Relaxed structures: KYGeS4

One point defect at a time was put into KYGeS4: S vacancy (site 1 of 4); K vacancy. The perfect cell has 28 atoms. Its lattice was held, and the atoms relaxed.

KYGeS4 (P21), relaxed in r2SCAN:
{"group": "P2_1", "cell": {"a": 6.511, "b": 6.688, "c": 8.625, "beta": 107.46}, "sites": [["Ge", "2a", 0.2754, 0.4827, 0.1747], ["K", "2a", 0.2364, 0.0008, 0.4365], ["S", "2a", 0.0659, 0.4162, 0.9265], ["S", "2a", 0.0725, 0.4807, 0.3352], ["S", "2a", 0.4757, 0.7458, 0.78], ["S", "2a", 0.4813, 0.7521, 0.2011], ["Y", "2a", 0.2705, 0.0185, 0.9486]]}

A neutral S vacancy (site 1 of 4) in KYGeS4 (P21), 28-atom cell, relaxed in r2SCAN:
27
Lattice="-3.9274 0 -8.2257 6.5107 6.6883 -0.003 6.5107 -6.6883 -0.003" pbc="T T T"
Y 0.633 -3.251 -7.832
S 2.062 -0.549 -7.589
S 8.46 -0.501 -7.597
Y 0.66 3.522 -7.582
Ge 3.668 3.237 -7.27
Ge 3.87 -3.507 -6.711
S -1.378 -1.73 -6.727
S 5.275 1.678 -6.636
S 5.159 -1.7 -6.424
S -1.13 1.613 -6.317
S 2.084 -3.537 -5.473
S 2.246 3.254 -5.446
K 9.534 -0.105 -4.642
K 2.999 0.147 -4.641
K 5.86 3.318 -3.778
K 6.179 -3.331 -3.562
S 0.444 -0.205 -2.717
S 7.003 0.106 -2.678
S 3.773 -1.642 -1.872
S 10.254 -1.762 -1.749
S 10.405 1.659 -1.727
S 4.024 1.748 -1.482
Ge 5.259 -0.08 -1.381
Ge 11.712 -0.109 -1.434
S 7.17 -3.869 -0.577
Y 8.536 -0.064 -0.384
Y 1.948 0.151 -0.393

A neutral S vacancy (site 1 of 4) in KYGeS4 (P21), 28-atom cell, relaxed in PBEsol:
27
Lattice="-3.8585 0 -8.1679 6.4299 6.6005 -0.0189 6.4299 -6.6005 -0.0189" pbc="T T T"
Y 0.644 -3.209 -7.79
S 8.391 -0.537 -7.558
S 2.066 -0.582 -7.534
Y 0.659 3.474 -7.544
Ge 3.647 3.191 -7.254
Ge 3.843 -3.461 -6.689
S -1.325 -1.688 -6.67
S 5.266 1.644 -6.588
S 5.127 -1.647 -6.392
S -1.063 1.573 -6.281
S 2.059 -3.505 -5.442
S 2.237 3.221 -5.418
K 9.432 -0.092 -4.641
K 2.974 0.167 -4.625
K 5.791 3.289 -3.772
K 6.118 -3.264 -3.563
S 0.45 -0.202 -2.712
S 6.931 0.109 -2.684
S 3.685 -1.637 -1.872
S 10.095 -1.756 -1.76
S 10.249 1.67 -1.743
S 3.955 1.753 -1.492
Ge 5.188 -0.082 -1.382
Ge 11.564 -0.1 -1.446
S 7.07 -3.855 -0.612
Y 8.435 -0.05 -0.397
Y 1.93 0.141 -0.399

A neutral K vacancy in KYGeS4 (P21), 28-atom cell, relaxed in r2SCAN:
27
Lattice="-3.9274 0 -8.2257 6.5107 6.6883 -0.003 6.5107 -6.6883 -0.003" pbc="T T T"
Y 0.684 -3.212 -7.799
Y 0.679 3.486 -7.822
S 1.974 -0.513 -7.625
S 8.472 -0.53 -7.592
Ge 3.905 -3.469 -6.763
Ge 3.903 3.21 -6.802
S 5.192 -1.662 -6.575
S -1.321 -1.69 -6.541
S 5.42 1.626 -6.438
S -1.07 1.659 -6.407
S 2.164 -3.37 -5.467
S 2.155 3.097 -5.516
K 3.003 -0.035 -4.631
K 6.103 -3.366 -3.604
K 6.05 3.374 -3.63
S 6.909 -0.125 -2.788
S 0.441 -0.132 -2.717
S 3.669 -1.707 -1.793
S 10.187 -1.715 -1.812
S 3.882 1.667 -1.665
S 10.44 1.681 -1.642
Ge 5.195 -0.119 -1.46
Ge 11.701 -0.137 -1.434
S 7.131 -3.883 -0.595
S 7.136 2.83 -0.647
Y 8.422 0.13 -0.486
Y 1.888 0.125 -0.358

A neutral K vacancy in KYGeS4 (P21), 28-atom cell, relaxed in PBEsol:
27
Lattice="-3.8585 0 -8.1679 6.4299 6.6005 -0.0189 6.4299 -6.6005 -0.0189" pbc="T T T"
Y 0.69 -3.166 -7.76
Y 0.685 3.437 -7.788
S 1.972 -0.543 -7.567
S 8.393 -0.557 -7.549
Ge 3.871 3.175 -6.775
Ge 3.875 -3.419 -6.735
S -1.265 -1.635 -6.484
S 5.173 -1.61 -6.54
S -1.003 1.624 -6.364
S 5.407 1.595 -6.408
S 2.121 3.043 -5.49
S 2.136 -3.307 -5.434
K 2.976 -0.027 -4.615
K 6.04 -3.306 -3.595
K 5.983 3.347 -3.623
S 6.851 -0.119 -2.792
S 0.459 -0.13 -2.704
S 3.59 -1.696 -1.795
S 10.025 -1.706 -1.835
S 3.811 1.676 -1.68
S 10.289 1.688 -1.671
Ge 5.135 -0.11 -1.462
Ge 11.556 -0.133 -1.448
S 7.044 2.756 -0.68
S 7.035 -3.87 -0.625
Y 8.322 0.128 -0.488
Y 1.873 0.121 -0.357
